Relaxed structures: HfZrSe2Te2

In HfZrSe2Te2, one Se atom in 8 (next to 3 Hf) was replaced by As or I. All runs used one cell of 24 atoms, in which the atoms and the lattice relaxed.

As substituting for Se (next to 3 Hf) in HfZrSe2Te2 (P3m1), 1 in 8, relaxed in r2SCAN+D3(BJ):
{"group": "P3m1", "cell": {"a": 7.722, "c": 12.947}, "sites": [["As", "1a", 0, 0, 0.3673], ["Hf", "1b", "1/3", "2/3", 0.4802], ["Hf", "3d", 0.3268, 0.1634, 0.4783], ["Se", "1c", "2/3", "1/3", 0.1341], ["Se", "3d", 0.0017, 0.5009, 0.3683], ["Se", "3d", 0.1662, 0.3324, 0.1344], ["Te", "1a", 0, 0, 0.8756], ["Te", "1c", "2/3", "1/3", 0.6209], ["Te", "3d", 0.0003, 0.5001, 0.8759], ["Te", "3d", 0.1672, 0.3343, 0.6235], ["Zr", "1b", "1/3", "2/3", 0.0206], ["Zr", "3d", 0.3333, 0.1666, 0.02]]}

As substituting for Se (next to 3 Hf) in HfZrSe2Te2 (P3m1), 1 in 8, relaxed in PBE+D3(BJ):
{"group": "P3m1", "cell": {"a": 7.609, "c": 12.608}, "sites": [["As", "1a", 0, 0, 0.3618], ["Hf", "1b", "1/3", "2/3", 0.482], ["Hf", "3d", 0.3274, 0.1637, 0.4802], ["Se", "1c", "2/3", "1/3", 0.1384], ["Se", "3d", 0.0016, 0.5008, 0.3637], ["Se", "3d", 0.1658, 0.3316, 0.1391], ["Te", "1a", 0, 0, 0.8678], ["Te", "1c", "2/3", "1/3", 0.6287], ["Te", "3d", 0.0005, 0.5002, 0.8682], ["Te", "3d", 0.167, 0.3341, 0.6314], ["Zr", "1b", "1/3", "2/3", 0.0191], ["Zr", "3d", 0.3333, 0.1666, 0.0181]]}

I substituting for Se (next to 3 Hf) in HfZrSe2Te2 (P3m1), 1 in 8, relaxed in r2SCAN+D3(BJ):
{"group": "P3m1", "cell": {"a": 7.761, "c": 13.136}, "sites": [["Hf", "1b", "1/3", "2/3", 0.4856], ["Hf", "3d", 0.3491, 0.1745, 0.4898], ["I", "1a", 0, 0, 0.3508], ["Se", "1c", "2/3", "1/3", 0.129], ["Se", "3d", 0.1675, 0.3349, 0.1282], ["Se", "3d", 0.5007, 0.0015, 0.3739], ["Te", "1a", 0, 0, 0.8751], ["Te", "1c", "2/3", "1/3", 0.6317], ["Te", "3d", 0.1654, 0.3308, 0.6223], ["Te", "3d", 0.5001, 0.0002, 0.8744], ["Zr", "1b", "1/3", "2/3", 0.0147], ["Zr", "3d", 0.3337, 0.1668, 0.0157]]}

I substituting for Se (next to 3 Hf) in HfZrSe2Te2 (P3m1), 1 in 8, relaxed in PBE+D3(BJ):
{"group": "P3m1", "cell": {"a": 7.631, "c": 12.834}, "sites": [["Hf", "1b", "1/3", "2/3", 0.4864], ["Hf", "3d", 0.3479, 0.174, 0.491], ["I", "1a", 0, 0, 0.3476], ["Se", "1c", "2/3", "1/3", 0.1338], ["Se", "3d", 0.1679, 0.3358, 0.1326], ["Se", "3d", 0.5005, 0.001, 0.3687], ["Te", "1a", 0, 0, 0.8679], ["Te", "1c", "2/3", "1/3", 0.6386], ["Te", "3d", 0.1655, 0.3311, 0.6302], ["Te", "3d", 0.5002, 0.0004, 0.867], ["Zr", "1b", "1/3", "2/3", 0.0131], ["Zr", "3d", 0.3336, 0.1668, 0.0147]]}
